Relaxed structures: CuAl3

Films of CuAl3 with (10-10) faces were cut to different thicknesses. Each has the bulk's composition, and bare surfaces. The in-plane lattice was held at the bulk's, and all atoms relaxed.

CuAl3 (P-3m1), relaxed in PBEsol (GPAW):
{"group": "P-3m1", "cell": {"a": 2.788, "c": 8.811}, "sites": [["Al", "1b", 0, 0, 0.5], ["Al", "2d", "1/3", "2/3", 0.2318], ["Cu", "1a", 0, 0, 0]]}

The (10-10) surface of CuAl3 (P-3m1), 4.8 Å film, relaxed in PBEsol (GPAW):
8
Lattice="2.7879 0 0 0 8.8134 0 0 0 17.0183" pbc="T T F"
Al 0 1.578 7.122
Al 1.394 3.928 7.279
Al 0 6.293 7.351
Cu 1.394 8.35 7.506
Cu 0 0.463 9.512
Al 1.394 2.52 9.667
Al 0 4.885 9.739
Al 1.394 7.235 9.896

The (10-10) surface of CuAl3 (P-3m1), 7.2 Å film, relaxed in PBEsol (GPAW):
12
Lattice="2.7879 0 0 0 8.8134 0 0 0 19.4292" pbc="T T F"
Al 0 1.179 7.259
Al 1.394 3.521 7.279
Al 0 5.926 7.417
Cu 1.394 7.972 7.626
Al 1.394 2.068 9.588
Cu 0 0 9.715
Al 0 4.407 9.715
Al 1.394 6.746 9.841
Cu 1.394 0.841 11.803
Al 0 2.888 12.012
Al 1.394 5.292 12.151
Al 0 7.635 12.17

The (10-10) surface of CuAl3 (P-3m1), 9.6 Å film, relaxed in PBEsol (GPAW):
16
Lattice="2.7879 0 0 0 8.8134 0 0 0 21.8402" pbc="T T F"
Al 0 0.742 7.336
Al 1.394 3.108 7.252
Al 0 5.487 7.315
Cu 1.394 7.533 7.654
Al 1.394 1.652 9.709
Al 0 3.973 9.657
Al 1.394 6.287 9.821
Cu 0 8.388 9.821
Cu 1.394 0.426 12.019
Al 0 2.526 12.02
Al 0 7.162 12.132
Al 1.394 4.841 12.183
Cu 0 1.28 14.186
Al 1.394 3.327 14.525
Al 1.394 8.071 14.504
Al 0 5.705 14.588
